Relaxed structures from a DFT study of interstitial Zn in Y3Al5O12 (Ia-3d)

They can include metastable forms and reference structures, such as a clean host or a free molecule. Learned potentials proposed many of the starting structures, and made any amorphous part.

A periodic cell (Al20O48Y12Zn, charge +2), relaxed in r2SCAN:
81
Lattice="6.0052 6.0052 -6.0052 6.0052 6.0052 6.0052 6.0052 -6.0052 -6.0052" pbc="T T T"
O 11.644 0.492 -10.183
O 13.232 2.412 -8.676
Zn 10.889 0.992 -8.39
O 9.112 1.376 -8.285
Al 12.093 3.115 -7.531
O 8.321 3.481 -7.194
O 7.774 -0.394 -6.613
O 11.464 1.749 -6.554
O 6.603 -4.186 -6.371
O 12.62 4.27 -6.368
Al 6.054 -5.946 -6.054
Al 9.026 -1.483 -6.053
Y 14.902 4.525 -6.069
Y 8.935 1.52 -6.008
Al 9.023 4.543 -5.993
O 6.638 1.745 -5.71
O 10.254 -0.328 -5.492
O 5.461 4.269 -5.424
O 7.82 5.699 -5.394
O 13.774 6.431 -5.443
O 8.43 -2.603 -4.809
O 14.366 2.619 -4.826
O 9.658 3.366 -4.824
Y 6.044 -2.929 -4.554
Al 6.195 2.877 -4.531
Y 12.002 3.017 -4.508
O 6.352 -0.606 -4.226
O 12.369 0.623 -4.236
O 11.659 5.412 -4.24
Al 4.959 4.841 -3.682
O 15.253 4.773 -3.724
O 8.616 1.23 -3.632
O 9.431 7.258 -3.61
O 4.847 2.772 -3.4
O 7.31 3.61 -3.409
O 13.155 8.47 -3.386
Al 9.029 -2.971 -3.036
Y 4.482 -0.068 -2.99
Al 7.493 0.016 -3.028
Y 10.489 0.022 -3.01
Al 9.064 3.01 -3.007
Al 14.925 3.005 -3.019
Y 7.645 6.03 -3.018
Al 10.561 6.028 -3.02
Y 13.548 6.035 -3.019
O 13.186 3.599 -2.659
O 4.792 -2.419 -2.63
O 10.799 2.374 -2.648
O 2.675 1.227 -2.451
O 8.603 -1.2 -2.408
O 9.434 4.801 -2.421
O 5.661 5.22 -1.989
O 6.341 0.642 -1.836
O 11.656 6.635 -1.797
Y 6.099 2.948 -1.465
Al 11.991 3.013 -1.517
Y 11.997 9.032 -1.542
O 3.582 3.376 -1.26
O 8.453 2.643 -1.218
O 9.624 8.677 -1.219
O 4.235 -0.353 -0.624
O 10.238 0.341 -0.577
O 7.8 6.361 -0.64
O 11.38 4.228 -0.391
Al 5.993 0.048 0.015
Y 3.034 1.538 -0.02
Al 9.042 1.512 0.022
Y 9.036 4.508 -0.007
Al 6.057 5.975 0.042
Al 12.005 5.986 -0.049
Al 9.016 7.513 -0.019
O 6.614 4.226 0.346
O 5.376 1.818 0.362
O 10.238 6.409 0.622
O 9.627 2.646 1.247
Al 5.958 3.046 1.487
O 8.617 4.81 2.38
O 4.769 3.683 2.621
Al 8.898 3.069 3.004
Al 7.499 6.034 2.991
O 6.365 5.433 4.217

A periodic cell (Al20O48Y12Zn), relaxed in r2SCAN:
81
Lattice="6.0052 6.0052 -6.0052 6.0052 6.0052 6.0052 6.0052 -6.0052 -6.0052" pbc="T T T"
O 11.488 -0.112 -10.086
Zn 10.734 1.491 -9.238
Al 10.409 -0.851 -8.709
O 13.344 2.522 -8.639
O 9.432 0.551 -8.128
Al 11.953 3.02 -7.605
O 8.522 3.384 -7.266
O 7.726 -0.386 -6.536
O 11.43 1.801 -6.374
O 12.594 4.223 -6.395
O 6.524 -4.206 -6.202
Y 14.958 4.495 -6.05
Al 9.039 -1.428 -6.036
Y 9.032 1.488 -6.005
Al 9.04 4.532 -6.007
Al 5.956 5.924 -5.955
O 6.659 1.829 -5.667
O 10.261 -0.355 -5.373
O 7.785 5.638 -5.409
O 13.77 6.415 -5.406
O 8.509 -2.594 -4.837
O 14.336 2.533 -4.824
O 9.633 3.387 -4.805
Y 6.196 -2.677 -4.474
Al 6.033 3.045 -4.539
Y 11.99 3.021 -4.527
O 6.405 -0.442 -4.23
O 12.368 0.638 -4.206
O 11.632 5.397 -4.225
O 15.153 4.618 -3.793
O 8.676 1.242 -3.621
O 9.378 7.232 -3.64
O 4.802 2.53 -3.368
O 7.263 3.587 -3.399
O 13.335 8.421 -3.333
Al 14.885 2.95 -3.076
Y 10.525 0.022 -2.993
Al 7.54 0.061 -2.99
Y 4.524 0.172 -3.043
Al 9.028 3.019 -3.027
Y 7.46 6.031 -2.989
Al 10.498 6.017 -3.026
Y 13.498 5.977 -3.006
O 4.847 -1.931 -2.601
O 10.779 2.387 -2.616
O 13.165 3.544 -2.587
O 8.674 -1.169 -2.432
O 9.366 4.811 -2.415
O 2.616 1.286 -2.323
O 6.399 0.647 -1.779
O 11.636 6.642 -1.819
O 5.804 5.216 -1.65
Y 6.162 2.952 -1.451
Y 12.028 8.988 -1.516
Al 11.956 2.968 -1.442
O 3.668 3.644 -1.398
O 8.443 2.642 -1.227
O 9.639 8.646 -1.241
O 4.204 -0.279 -0.554
O 10.211 0.371 -0.558
O 7.813 6.377 -0.627
O 11.377 4.267 -0.385
Al 9.012 7.516 -0.055
Al 5.993 -0.001 -0.001
Y 2.979 1.512 0.026
Al 9.002 1.518 0.016
Y 9.045 4.548 -0.044
Al 6.051 6.001 0.037
Al 12.015 6.074 -0.025
O 11.379 10.13 0.237
O 5.401 1.828 0.384
O 6.716 4.203 0.446
O 10.256 6.44 0.577
O 9.543 2.708 1.218
Al 6.077 2.994 1.531
O 8.634 4.969 2.352
O 4.848 3.604 2.642
Al 3.075 3.022 2.997
Al 9.029 3.328 2.963
Al 7.487 6.098 3.026
O 6.391 5.451 4.236

A periodic cell (Al20O48Y12Zn, charge +1, atomic moments summing to 0.7 μB), relaxed in r2SCAN:
81
Lattice="6.0052 6.0052 -6.0052 6.0052 6.0052 6.0052 6.0052 -6.0052 -6.0052" pbc="T T T"
O 11.658 0.37 -10.301
O 13.333 2.528 -8.655
Zn 10.911 1.015 -8.478
O 9.113 1.373 -8.272
Al 12.033 3.035 -7.552
O 8.328 3.484 -7.192
O 7.782 -0.406 -6.628
O 6.601 -4.188 -6.366
O 11.429 1.786 -6.382
O 12.601 4.246 -6.4
Al 9.032 -1.488 -6.063
Y 14.883 4.509 -6.096
Y 8.973 1.518 -6.014
Al 9.032 4.549 -5.996
O 6.661 1.717 -5.719
O 10.252 -0.346 -5.475
O 7.831 5.696 -5.412
O 13.776 6.419 -5.447
O 8.45 -2.597 -4.816
O 14.361 2.612 -4.827
O 9.641 3.388 -4.807
Y 6.022 -2.975 -4.484
Al 6.192 2.835 -4.537
Y 11.991 3.041 -4.506
O 6.367 -0.598 -4.231
O 12.371 0.62 -4.202
O 11.657 5.415 -4.24
O 15.251 4.749 -3.744
Al 4.96 4.801 -3.715
O 8.62 1.243 -3.63
O 9.434 7.265 -3.615
O 4.838 2.714 -3.409
O 7.287 3.598 -3.414
O 13.174 8.476 -3.391
Al 9.061 -2.943 -3.043
Y 4.489 -0.042 -2.995
Al 7.504 0.016 -3.028
Y 10.496 0.04 -2.995
Al 9.047 3.03 -3.004
Al 14.916 2.994 -3.018
Al 10.545 6.025 -3.022
Y 13.558 6.035 -3.014
Y 7.585 6.101 -3.006
O 4.756 -2.261 -2.591
O 10.789 2.397 -2.634
O 13.188 3.599 -2.643
O 8.647 -1.166 -2.413
O 2.663 1.224 -2.44
O 9.398 4.822 -2.41
O 5.611 5.179 -2.022
O 6.354 0.647 -1.837
O 11.657 6.618 -1.801
Y 6.085 2.965 -1.471
Al 11.991 3.016 -1.498
Y 12.003 9.014 -1.534
O 3.582 3.364 -1.267
O 8.448 2.646 -1.207
O 9.649 8.673 -1.22
O 4.236 -0.325 -0.605
O 10.232 0.332 -0.599
O 7.777 6.381 -0.633
O 11.373 4.22 -0.368
Al 5.994 0.036 0.001
Y 3.028 1.542 -0.006
Al 9.046 1.503 0.021
Y 9.032 4.513 -0.003
Al 12.018 5.967 -0.046
Al 9.015 7.52 -0.027
Al 6.042 6.009 0.073
O 6.611 4.245 0.34
O 5.395 1.824 0.363
O 11.449 10.191 0.541
O 10.237 6.412 0.608
O 9.627 2.636 1.254
Al 5.977 3.054 1.483
O 8.609 4.817 2.361
O 4.796 3.688 2.623
Al 8.923 3.085 3.021
Al 7.503 6.025 3.002
O 6.371 5.415 4.221
Al 6.064 6.045 5.939

A periodic cell (Al20O48Y12Zn, charge +2), relaxed in r2SCAN:
81
Lattice="6.0052 6.0052 -6.0052 6.0052 6.0052 6.0052 6.0052 -6.0052 -6.0052" pbc="T T T"
O 11.657 0.661 -10.24
Al 10.514 0.024 -9.067
Al 9.014 -2.923 -8.994
O 13.283 2.437 -8.67
O 9.414 1.248 -8.425
Al 12.069 3.017 -7.528
O 8.411 3.38 -7.2
O 7.942 -0.324 -6.652
O 6.622 -4.189 -6.389
O 11.471 1.806 -6.359
O 12.622 4.27 -6.427
Y 9.146 1.55 -6.066
Y 15.026 4.506 -6.06
Al 5.994 -5.949 -5.992
Al 9.116 -1.483 -6.018
Al 6.292 -0.155 -6.047
Al 9.015 4.548 -6.013
O 6.352 1.745 -5.736
O 10.312 -0.335 -5.406
O 7.807 5.685 -5.426
O 13.804 6.395 -5.432
O 8.439 -2.584 -4.828
O 14.3 2.78 -4.767
O 9.646 3.418 -4.82
Y 6.025 -3.017 -4.509
Al 5.978 3.032 -4.54
Y 11.954 3.199 -4.507
O 6.367 -0.574 -4.271
O 11.663 5.449 -4.26
O 8.642 1.245 -3.731
O 15.373 4.837 -3.644
O 9.424 7.26 -3.619
O 4.76 2.438 -3.418
O 7.233 3.592 -3.441
O 13.236 8.378 -3.398
Al 9.063 -2.928 -3.075
Al 7.514 0.053 -3.068
Al 8.995 3.004 -3.063
Al 10.5 5.986 -3.073
Y 13.547 6.054 -3.073
Al 3.041 -3.011 -3.03
Y 4.51 -0.035 -2.956
Y 10.502 0.044 -3.042
Y 7.519 6.049 -3.041
O 10.819 2.396 -2.681
O 4.822 -2.409 -2.648
O 13.213 3.688 -2.612
O 8.664 -1.134 -2.483
O 2.65 1.254 -2.422
O 9.378 4.785 -2.437
O 5.615 5.384 -1.863
O 6.388 0.633 -1.842
O 11.592 6.499 -1.756
Y 6.018 2.985 -1.575
Y 12.144 9.255 -1.606
Al 12.015 3.01 -1.516
O 9.779 8.896 -1.372
O 8.427 2.597 -1.288
O 3.649 3.395 -1.238
O 7.725 6.353 -0.698
O 4.227 -0.345 -0.632
O 10.236 0.385 -0.635
Zn 10.355 7.425 -0.493
O 11.428 4.249 -0.364
Al 6.033 0.041 -0.055
Y 8.998 4.437 -0.096
Al 5.97 5.931 -0.139
Y 3.029 1.536 -0.013
Al 9.019 1.496 -0.037
O 5.417 1.8 0.313
O 6.655 4.203 0.284
O 11.451 10.282 0.357
Al 8.163 7.145 0.789
O 9.762 6.353 0.897
O 9.614 2.652 1.17
Al 6.055 2.999 1.431
O 6.68 6.632 1.701
O 4.874 3.714 2.52
O 8.607 4.729 2.504
Al 7.566 5.976 3.121
O 6.342 5.48 4.218

A periodic cell (Al40O96Y24Zn, charge +2), relaxed in r2SCAN:
161
Lattice="0 0 -12.0104 0 12.0104 0 12.0104 0 0" pbc="T T T"
Al 9.025 1.492 -11.985
O 5.366 1.806 -11.657
O 6.612 4.223 -11.663
O 0.658 7.727 -11.717
O 7.766 0.393 -11.429
O 4.225 5.625 -11.419
O 10.25 6.393 -11.373
O 11.473 10.24 -11.407
O 1.803 11.649 -11.416
O 9.627 2.625 -10.761
O 2.392 3.37 -10.802
O 8.376 8.614 -10.816
O 3.626 9.362 -10.815
Al 5.962 3.032 -10.534
Y 0.018 3.05 -10.544
Al 0.205 8.843 -10.525
Y 5.989 9.003 -10.519
O 11.639 0.466 -10.174
O 0.361 5.382 -10.225
O 6.367 6.611 -10.236
O 5.653 11.407 -10.241
O 9.249 10.759 -9.712
Al 10.961 10.823 -9.68
O 3.412 1.221 -9.614
O 8.628 4.794 -9.619
O 2.611 7.221 -9.632
O 7.163 2.448 -9.406
O 4.763 3.638 -9.385
O 10.858 8.742 -9.398
O 1.295 9.601 -9.399
Al 4.555 0.005 -9.015
Y 7.544 0.015 -9.017
Al 3.017 3.012 -9.02
Al 8.896 3.048 -8.997
Y 10.495 5.918 -8.987
Al 1.504 5.997 -9.016
Y 4.496 6.004 -9.014
Al 7.497 6.021 -9.021
Al 3.05 8.995 -9.013
Al 8.913 8.994 -9.009
Y 1.634 12.006 -9.015
O 1.211 2.377 -8.673
O 10.807 3.574 -8.622
O 4.786 8.381 -8.641
O 7.186 9.594 -8.639
O 8.692 7.213 -8.457
Zn 10.884 0.965 -8.357
O 2.605 4.778 -8.395
O 3.423 10.793 -8.411
O 9.112 1.357 -8.267
O 11.655 11.197 -7.99
O 5.658 0.611 -7.792
O 6.369 5.431 -7.801
O 0.343 6.62 -7.823
Y 5.984 3.01 -7.515
Al 0.095 3.099 -7.514
Y 0.073 8.939 -7.454
Al 5.986 8.999 -7.501
O 3.579 2.629 -7.226
O 8.33 3.461 -7.192
O 2.411 8.633 -7.225
O 9.583 9.363 -7.245
O 1.764 0.337 -6.627
O 10.233 5.63 -6.611
O 4.22 6.373 -6.612
O 7.765 11.615 -6.59
O 11.47 1.734 -6.536
O 6.626 7.798 -6.377
O 5.375 10.211 -6.373
O 0.624 4.243 -6.343
Al 2.984 1.492 -6.013
Y 8.868 1.522 -5.966
Y 3.021 4.508 -5.987
Al 9.005 4.523 -5.976
Al 6.012 6.014 -6.008
Al 12.006 6.009 -5.979
Al 3.012 7.5 -6.002
Y 9.009 7.518 -6.002
Y 3.031 10.494 -5.998
Al 9.014 10.512 -6.033
Al 5.99 11.998 -6.013
Al 0.041 11.965 -5.922
O 6.584 1.785 -5.63
O 5.396 4.227 -5.64
O 11.407 7.784 -5.622
O 0.597 10.208 -5.632
O 10.245 11.669 -5.473
O 4.199 0.364 -5.413
O 7.8 5.661 -5.374
O 1.779 6.387 -5.407
O 2.372 2.616 -4.795
O 9.639 3.354 -4.801
O 3.597 8.635 -4.786
O 8.428 9.387 -4.794
Al 5.987 3.01 -4.504
Y 12.009 2.999 -4.5
Y 6.011 9.011 -4.502
Al 12 8.999 -4.49
O 0.358 0.602 -4.205
O 11.636 5.387 -4.215
O 5.63 6.619 -4.224
O 6.351 11.401 -4.222
O 8.627 1.205 -3.603
O 3.361 4.784 -3.616
O 9.385 7.228 -3.603
O 2.616 10.79 -3.612
O 4.773 2.395 -3.38
O 7.226 3.593 -3.383
O 1.196 8.399 -3.354
O 10.797 9.633 -3.369
Y 4.496 -0.001 -3.007
Al 7.478 -0.001 -3.011
Y 10.481 0 -2.993
Al 2.994 2.994 -3.008
Al 9.007 2.996 -2.996
Y 1.498 5.995 -3.006
Al 4.502 6 -3.015
Y 7.499 6.007 -3.008
Al 10.501 5.998 -3.008
Al 3 9.006 -3.005
Al 9.009 9.007 -3.015
Al 1.495 11.997 -2.986
O 10.794 2.372 -2.638
O 1.196 3.596 -2.65
O 7.231 8.409 -2.631
O 4.778 9.607 -2.638
O 2.612 1.209 -2.386
O 9.375 4.779 -2.407
O 3.366 7.215 -2.405
O 8.619 10.797 -2.408
O 6.359 0.614 -1.795
O 5.636 5.398 -1.8
O 11.629 6.604 -1.794
O 0.355 11.38 -1.766
Y 6.007 3.001 -1.518
Al 11.999 2.998 -1.513
Y 0 9 -1.521
Al 5.994 9 -1.516
O 8.431 2.623 -1.205
O 3.603 3.366 -1.229
O 9.648 8.661 -1.204
O 2.383 9.379 -1.215
O 10.229 0.315 -0.565
O 1.788 5.607 -0.625
O 7.817 6.369 -0.617
O 4.219 11.644 -0.617
O 0.575 1.793 -0.354
O 11.394 4.215 -0.384
O 5.405 7.782 -0.385
O 6.588 10.228 -0.388
Y 8.854 10.501 -0.072
Al 0.037 0.034 -0.037
Al 5.988 0.024 -0.005
Y 3.022 1.506 -0.012
Al 3.01 4.496 -0.011
Y 8.996 4.496 -0.012
Al 0.002 5.973 -0.036
Al 6.017 6.002 -0.015
Y 3.051 7.483 -0.045
Al 9.027 7.502 -0.006
Al 3.019 10.504 -0.011

A periodic cell (Al40O96Y24Zn), relaxed in r2SCAN:
161
Lattice="0 0 -12.0104 0 12.0104 0 12.0104 0 0" pbc="T T T"
Al 5.988 0.005 -11.99
Y 2.981 1.504 -11.971
Al 8.969 1.499 -12.001
Al 2.982 10.513 -12.001
Al 11.951 11.915 -11.951
O 11.359 10.109 -11.751
O 0.634 7.799 -11.663
O 5.407 1.793 -11.605
O 6.622 4.215 -11.627
O 7.759 0.38 -11.386
O 4.232 5.65 -11.406
O 10.241 6.41 -11.442
O 1.758 11.633 -11.386
O 9.52 2.688 -10.795
O 2.467 3.421 -10.789
O 8.314 8.512 -10.826
O 3.616 9.38 -10.803
Al 6.052 2.998 -10.483
Y 0.182 3.303 -10.478
Al 0.021 9.021 -10.536
Y 5.958 9.013 -10.515
O 0.425 5.539 -10.26
O 6.34 6.632 -10.219
O 5.598 11.391 -10.218
O 11.475 11.91 -10.075
O 9.158 10.606 -9.784
O 8.613 4.944 -9.678
O 3.362 1.221 -9.61
O 2.662 7.232 -9.615
O 4.83 3.602 -9.354
O 10.799 8.518 -9.361
O 1.249 9.568 -9.397
O 7.301 2.434 -9.329
Zn 10.7 1.485 -9.226
Y 10.527 6.163 -9.07
Al 8.873 8.944 -9.08
Y 1.449 0.015 -8.971
Al 4.478 0.001 -8.999
Al 3.054 3.011 -8.982
Al 9.015 3.315 -9.039
Al 1.532 6.043 -8.988
Y 4.505 6.012 -8.995
Al 7.475 6.084 -8.999
Al 3.011 9.016 -9.015
Y 7.478 11.971 -8.999
Al 10.401 11.155 -8.687
O 1.313 2.497 -8.611
O 10.844 4.065 -8.606
O 4.764 8.398 -8.628
O 7.149 9.576 -8.623
O 2.658 4.819 -8.395
O 8.622 7.268 -8.354
O 3.341 10.803 -8.394
O 9.413 0.529 -8.106
O 5.623 0.606 -7.791
O 6.393 5.409 -7.785
O 0.384 6.628 -7.787
Al 11.93 2.998 -7.582
O 11.804 11.207 -7.64
Y 6.012 2.998 -7.48
Y 0.15 8.937 -7.451
Al 5.95 9.003 -7.479
O 9.64 9.623 -7.373
O 8.509 3.364 -7.251
O 3.652 2.642 -7.195
O 2.428 8.633 -7.204
O 1.797 0.387 -6.577
O 10.211 5.693 -6.553
O 4.22 6.37 -6.595
O 7.699 11.617 -6.486
O 0.577 4.199 -6.378
O 6.593 7.793 -6.359
O 5.351 10.22 -6.352
O 11.407 1.78 -6.346
Al 5.975 0.005 -5.97
Al 3.01 1.517 -5.988
Y 9.021 1.464 -5.982
Y 2.979 4.502 -6.01
Al 9.04 4.509 -5.992
Al 6 6.001 -5.995
Al 11.996 5.977 -6.008
Al 3.016 7.501 -5.98
Y 8.994 7.51 -6.007
Y 3.002 10.522 -5.974
Al 8.988 10.545 -5.992
Al 0.03 11.985 -5.945
O 6.608 1.806 -5.625
O 5.404 4.224 -5.624
O 11.383 7.806 -5.633
O 0.681 10.191 -5.545
O 4.212 0.381 -5.372
O 7.796 5.633 -5.41
O 1.778 6.376 -5.405
O 10.234 11.623 -5.352
O 2.395 2.642 -4.773
O 9.608 3.364 -4.777
O 3.611 8.635 -4.769
O 8.428 9.357 -4.821
Y 0.005 2.988 -4.507
Al 5.993 3.007 -4.487
Al 0.003 8.987 -4.478
Y 5.986 9.014 -4.492
O 0.375 0.596 -4.187
O 11.652 5.388 -4.213
O 5.631 6.6 -4.209
O 6.335 11.395 -4.177
O 8.625 1.209 -3.6
O 3.357 4.785 -3.597
O 9.368 7.206 -3.624
O 2.637 10.796 -3.571
O 4.781 2.394 -3.357
O 7.212 3.608 -3.36
O 1.225 8.37 -3.366
O 10.792 9.598 -3.364
Y 4.49 0.002 -2.969
Al 7.488 0.001 -2.992
Al 2.99 2.994 -2.983
Al 9.002 2.99 -3.003
Y 1.501 5.994 -3.001
Al 4.497 5.997 -2.996
Y 7.496 5.988 -3.012
Al 10.507 5.997 -3.019
Al 3.001 9.003 -2.988
Al 9.004 8.999 -3.017
Al 1.496 12.001 -2.968
Y 10.502 12.008 -2.982
O 10.786 2.374 -2.604
O 1.204 3.563 -2.586
O 7.214 8.403 -2.649
O 4.782 9.609 -2.616
O 2.613 1.215 -2.357
O 9.38 4.783 -2.407
O 3.374 7.215 -2.389
O 8.626 10.79 -2.417
O 6.367 0.611 -1.766
O 5.625 5.385 -1.784
O 11.636 6.62 -1.809
O 0.351 11.424 -1.759
Y 5.998 2.999 -1.484
Al 6.007 9.004 -1.504
Y 12.003 8.977 -1.521
Al 11.991 2.957 -1.448
O 8.397 2.627 -1.222
O 3.618 3.359 -1.209
O 9.572 8.617 -1.25
O 2.392 9.382 -1.212
O 10.192 0.355 -0.555
O 1.799 5.632 -0.627
O 7.783 6.341 -0.643
O 4.197 11.656 -0.583
O 11.407 4.258 -0.388
O 5.407 7.785 -0.379
O 6.595 10.226 -0.37
O 0.518 1.784 -0.194
Y 9.029 4.517 -0.057
Al 8.985 7.482 -0.052
Al 3.04 4.525 -0.025
Al 6.005 5.999 -0.001
Al 0.014 6.051 -0.042
Y 3.002 7.513 -0.005
Y 8.966 10.477 -0.021

A periodic cell (Al40O96Y24Zn, charge +1, atomic moments summing to 0.7 μB), relaxed in r2SCAN:
161
Lattice="0 0 -12.0104 0 12.0104 0 12.0104 0 0" pbc="T T T"
Al 9.041 1.48 -11.99
O 5.385 1.799 -11.657
O 6.615 4.221 -11.672
O 0.68 7.696 -11.739
O 11.447 10.146 -11.459
O 7.78 0.381 -11.434
O 4.231 5.627 -11.431
O 10.259 6.39 -11.388
O 1.829 11.64 -11.45
O 9.64 2.605 -10.755
O 2.419 3.371 -10.82
O 8.373 8.6 -10.828
O 3.639 9.358 -10.825
Y 0.007 3.005 -10.489
Al 5.981 3.029 -10.536
Al 0.197 8.789 -10.539
Y 5.993 9.006 -10.527
O 11.667 0.347 -10.304
O 0.379 5.381 -10.234
O 6.37 6.615 -10.244
O 5.649 11.402 -10.246
O 9.26 10.733 -9.734
Al 10.979 10.783 -9.724
O 3.415 1.229 -9.623
O 8.619 4.797 -9.644
O 2.614 7.224 -9.644
O 7.181 2.448 -9.409
O 4.787 3.647 -9.392
O 10.851 8.669 -9.409
O 1.28 9.58 -9.43
Al 4.542 0.002 -9.022
Y 7.554 0.013 -9.02
Y 1.575 0.066 -9.002
Al 3.048 3.04 -9.029
Al 8.922 3.058 -8.983
Y 10.504 5.934 -8.997
Al 1.514 5.989 -9.02
Y 4.509 6.023 -9.016
Al 7.499 6.017 -9.031
Al 3.036 9.008 -9.029
Al 8.914 8.979 -9.018
O 1.31 2.499 -8.659
O 10.773 3.709 -8.593
O 4.782 8.397 -8.648
O 7.189 9.593 -8.65
O 8.679 7.209 -8.454
Zn 10.903 0.97 -8.437
O 2.661 4.817 -8.394
O 3.389 10.807 -8.414
O 9.112 1.348 -8.248
O 11.614 11.137 -8.033
O 5.659 0.604 -7.802
O 6.373 5.437 -7.804
O 0.354 6.617 -7.829
Al 0.034 3.014 -7.53
Y 6.002 3.01 -7.518
Y 0.069 8.946 -7.469
Al 5.987 9.005 -7.509
O 9.571 9.355 -7.252
O 3.622 2.634 -7.223
O 8.334 3.471 -7.192
O 2.408 8.637 -7.234
O 1.745 0.363 -6.623
O 10.225 5.655 -6.593
O 4.225 6.383 -6.612
O 7.771 11.615 -6.588
O 11.426 1.765 -6.356
O 0.606 4.22 -6.378
O 6.622 7.803 -6.385
O 5.376 10.216 -6.38
Al 2.99 1.503 -6.021
Y 8.915 1.526 -5.969
Y 3.013 4.505 -6.01
Al 9.003 4.534 -5.976
Al 6.01 6.017 -6.012
Al 12.008 5.996 -6.003
Al 3.009 7.503 -6.011
Y 9.008 7.518 -6.008
Y 3.023 10.503 -6.012
Al 9.014 10.507 -6.037
Al 5.996 12.003 -6.022
Al 0.028 11.997 -5.89
O 6.593 1.785 -5.633
O 5.406 4.232 -5.642
O 11.417 7.791 -5.63
O 0.599 10.224 -5.637
O 10.243 11.642 -5.45
O 4.198 0.364 -5.424
O 7.792 5.668 -5.376
O 1.782 6.379 -5.42
O 2.38 2.624 -4.8
O 9.616 3.38 -4.783
O 3.597 8.641 -4.797
O 8.425 9.383 -4.796
Al 5.995 3.011 -4.511
Y 12.003 3.019 -4.5
Y 6.013 9.011 -4.514
Al 12.006 9.006 -4.498
O 0.368 0.587 -4.173
O 11.646 5.387 -4.224
O 5.635 6.625 -4.226
O 6.355 11.403 -4.227
O 8.637 1.206 -3.601
O 3.368 4.784 -3.624
O 9.391 7.222 -3.611
O 2.629 10.786 -3.613
O 4.781 2.389 -3.389
O 7.223 3.593 -3.376
O 1.202 8.399 -3.362
O 10.8 9.623 -3.372
Y 4.503 0.001 -3.013
Al 3.001 2.992 -3.015
Al 9.011 3 -2.993
Y 1.504 5.99 -3.014
Al 4.507 5.998 -3.024
Y 7.508 6.004 -3.011
Al 10.507 5.992 -3.016
Al 3.004 9.003 -3.012
Al 9.013 9 -3.025
Al 1.509 11.986 -2.978
Al 7.489 12.009 -3.02
Y 10.488 12.009 -2.989
O 10.796 2.377 -2.63
O 1.211 3.595 -2.639
O 7.234 8.403 -2.64
O 4.787 9.603 -2.647
O 2.624 1.204 -2.389
O 9.38 4.782 -2.402
O 3.371 7.213 -2.417
O 8.62 10.787 -2.42
O 6.372 0.612 -1.802
O 5.64 5.399 -1.809
O 11.637 6.587 -1.801
O 0.366 11.353 -1.774
Al 0 2.992 -1.505
Y 6.01 2.997 -1.518
Al 6.002 8.996 -1.524
Y 12.006 8.979 -1.525
O 8.439 2.62 -1.2
O 3.625 3.359 -1.242
O 9.641 8.642 -1.222
O 2.398 9.371 -1.225
O 10.23 0.3 -0.601
O 1.801 5.592 -0.647
O 7.818 6.359 -0.622
O 4.241 11.638 -0.631
O 0.59 1.781 -0.362
O 11.396 4.198 -0.37
O 5.412 7.782 -0.394
O 6.6 10.222 -0.397
Al 0.06 0.008 -0.068
Y 3.051 7.476 -0.054
Y 8.869 10.486 -0.084
Al 6 0.019 -0.009
Y 3.03 1.502 -0.009
Al 3.024 4.489 -0.028
Y 9.011 4.488 -0.004
Al 0.017 5.944 -0.038
Al 6.02 5.999 -0.021
Al 9.029 7.491 -0.015
Al 3.038 10.499 -0.024

A periodic cell (Al20O48Y12Zn), relaxed in r2SCAN:
81
Lattice="6.0052 6.0052 -6.0052 6.0052 6.0052 6.0052 6.0052 -6.0052 -6.0052" pbc="T T T"
O 11.685 0.425 -10.26
Al 10.539 -0.062 -9.005
O 13.313 2.374 -8.636
O 9.437 1.207 -8.475
Al 12.018 2.948 -7.56
O 8.492 3.371 -7.229
O 7.912 -0.334 -6.615
O 6.886 -4.261 -6.39
O 11.447 1.751 -6.401
O 12.585 4.149 -6.405
Al 9.146 -1.471 -6.048
Al 6.064 0.096 -6.04
Y 9.087 1.509 -6.024
Al 9.111 4.474 -6.015
Y 15.03 4.465 -5.993
Al 6.254 5.918 -5.991
Al 11.987 5.911 -5.981
O 6.671 1.832 -5.658
O 10.302 -0.339 -5.384
O 7.933 5.593 -5.367
O 13.688 6.158 -5.341
O 8.639 -2.605 -4.8
O 14.439 2.602 -4.796
O 9.687 3.353 -4.795
Y 6.452 -2.611 -4.471
Al 6.043 3.026 -4.52
Y 12.054 2.975 -4.486
O 6.457 -0.418 -4.22
O 12.43 0.608 -4.2
O 11.616 5.342 -4.193
O 8.713 1.239 -3.628
O 15.406 4.751 -3.606
O 9.441 7.222 -3.595
O 4.843 2.394 -3.392
O 7.249 3.658 -3.426
O 13.139 8.346 -3.201
Y 4.551 0.001 -3.007
Y 10.547 0.012 -3
Al 7.588 0.069 -2.98
Al 3.028 2.977 -3.009
Al 9.047 3.024 -3.038
Y 7.563 6.009 -2.978
Al 10.542 5.994 -2.974
Y 13.524 5.969 -2.987
Al 9.12 8.995 -2.979
Al 14.953 8.981 -3.018
O 4.858 -2.41 -2.76
O 10.839 2.397 -2.603
O 13.264 3.563 -2.62
O 8.654 -1.229 -2.433
O 2.72 1.198 -2.422
O 9.412 4.782 -2.388
O 5.67 5.396 -1.776
O 11.661 6.641 -1.782
O 6.495 0.615 -1.722
Y 6.013 3.062 -1.521
Y 11.997 8.997 -1.485
O 8.302 2.684 -1.354
Al 12.049 2.969 -1.417
O 3.675 3.368 -1.242
O 9.651 8.619 -1.196
O 4.276 -0.381 -0.646
O 9.976 0.419 -0.646
O 7.848 6.325 -0.603
O 11.628 4.377 -0.426
Al 8.495 1.408 -0.205
Y 3.115 1.499 0.012
Y 9.114 4.416 -0.014
Al 6.071 5.992 0.017
Al 9.041 7.464 0.007
O 11.436 10.243 0.34
O 5.495 1.773 0.377
O 6.624 4.222 0.389
O 10.269 6.363 0.623
Zn 10.646 1.87 0.662
O 8.806 2.5 1.154
Al 6.082 2.988 1.531
O 8.677 4.778 2.413
O 4.852 3.639 2.657
Al 7.562 6.01 3.008
O 6.418 5.435 4.243
